Relaxed structures: CuO

One point defect at a time was put into CuO: O vacancy; Li interstitial. The perfect cell has 32 atoms. Its lattice was held, and the atoms relaxed.

A neutral Li interstitial in CuO (P42/mmc), 32-atom cell, relaxed in PBEsol (VASP):
{"group": "Fmmm", "cell": {"a": 10.206, "b": 11.589, "c": 11.589}, "sites": [["Cu", "8d", 0.25, 0, 0.25], ["Cu", "8e", 0.25, 0.25, 0], ["Cu", "8f", 0.25, 0.25, 0.25], ["Cu", "8g", 0.2478, 0, 0.5], ["Cu", "16m", 0, 0.1236, 0.3764], ["Cu", "16m", 0, 0.1314, 0.1435], ["Li", "4a", 0, 0, 0], ["O", "16n", 0.123, 0, 0.1261], ["O", "16n", 0.1248, 0, 0.375], ["O", "32p", 0.1262, 0.246, 0.3738]]}
